Hexagonal Pr8MnFe3 from first principles

The starting structure is that of Er8CoGa3 (P63mc), with Er replaced by Pr, Co replaced by Mn, and Ga replaced by Fe.

VASP relaxed the atoms and the lattice in PBE, with PBE PAW potentials (Mn_pv, Fe_pv, Pr_3), a 520 eV cutoff, Gaussian smearing of 0.1 eV and 3×3×4 k-points along the computed cell's own vectors. The spins are collinear and spin–orbit coupling is left out, so no moment has an orbital part. An atom's moment is the part within a sphere round it, so the atoms' moments needn't add up to the cell's. In a test, such moments on V to Ni lay typically 0.2 to 0.4 μB from measured ordered moments. In a test, a search of spin orders like the one below ended with antiparallel spins for three in four known antiferromagnets, and with parallel ones for seven in eight ferromagnets.

Computing times, on virtual CPUs of a shared Intel Xeon server
Method | k-points | Work | Runs | Total CPU time
PBE (VASP) | 3×3×4 | 1 cell of 24 atoms, relaxed | 14 | 22 h
A total includes any relaxation, mostly from another method's geometry, and further runs for band edges, spin states, other properties or references, whose cells and meshes can differ.

A machine-learned potential finds that the relaxed structure, once disturbed, distorts and gains about 55 meV per atom or more. The 4f electrons of Pr are frozen in the core, as in Pr³⁺, so no computed moment includes theirs. By Hund's rules the free ion has 3.2 μB, from spin and orbit together, and a crystal's field can lower that. The PBE formation energy is against the pure elements, each relaxed by the same method, and has no fitted corrections. In a test on known compounds, such values lay typically 0.05 eV per atom from measured enthalpies, and over 0.18 in one case of ten.

The crystal is hexagonal (P63mc). Its 24-atom cell in JSON:
{"lattice_angstrom": [[10.2013, 0.0, 0.0], [-5.1006, 8.8346, 0.0], [0.0, 0.0, 7.2034]], "species": ["Mn", "Mn", "Fe", "Fe", "Fe", "Fe", "Fe", "Fe", "Pr", "Pr", "Pr", "Pr", "Pr", "Pr", "Pr", "Pr", "Pr", "Pr", "Pr", "Pr", "Pr", "Pr", "Pr", "Pr"], "fractional": [[0.6667, 0.3333, 0.5496], [0.3333, 0.6667, 0.0496], [0.8348, 0.6697, 0.0387], [0.1652, 0.3303, 0.5387], [0.3303, 0.1652, 0.0387], [0.8348, 0.1652, 0.0387], [0.1652, 0.8348, 0.5387], [0.6697, 0.8348, 0.5387], [0.0, 0.0, 0.7549], [0.0, 0.0, 0.2549], [0.8342, 0.6684, 0.4894], [0.1658, 0.3316, 0.9894], [0.3316, 0.1658, 0.4894], [0.8342, 0.1658, 0.4894], [0.1658, 0.8342, 0.9894], [0.6684, 0.8342, 0.9894], [0.6667, 0.3333, 0.1586], [0.3333, 0.6667, 0.6586], [0.5322, 0.0644, 0.8086], [0.4678, 0.9356, 0.3086], [0.9356, 0.4678, 0.8086], [0.5322, 0.4678, 0.8086], [0.4678, 0.5322, 0.3086], [0.0644, 0.5322, 0.3086]]}

Spin moments in μB, without the 4f electrons of Pr, in the same order of atoms:
PBE: 2.89 −2.89 −2.46 2.46 −2.46 −2.46 2.46 2.46 −0.08 0.08 −0.14 0.14 −0.14 −0.14 0.14 0.14 0.13 −0.13 0.03 −0.03 0.03 0.03 −0.03 −0.03

Property | Method and value
Net spin moment of the 24-atom cell, without the 4f electrons of Pr | PBE gives 0.00 μB
Formation energy | PBE gives 0.294 eV/atom
Volume | PBE gives 27.05 Å³ per atom

In PBE the state given has antiparallel spins that cancel, and no gap or one of under 0.1 eV. Its spins started with sizes of 4 μB on Mn and 3 μB on Fe. The crystal was first relaxed from a start with parallel spins, and two other patterns of signs were then tried at that geometry. The lower lay 1 meV per atom of Fe or Mn below the first state, so it was relaxed in its turn and is the one given. The first had parallel spins, with a net moment of 15.55 μB for this cell. So small a difference leaves the true order open. The relaxation kept the symmetry of the atoms and their starting spins. Any distortions of under 0.02 Å were then averaged out.

As the formation energy is positive, the crystal is unstable against its elements in this method.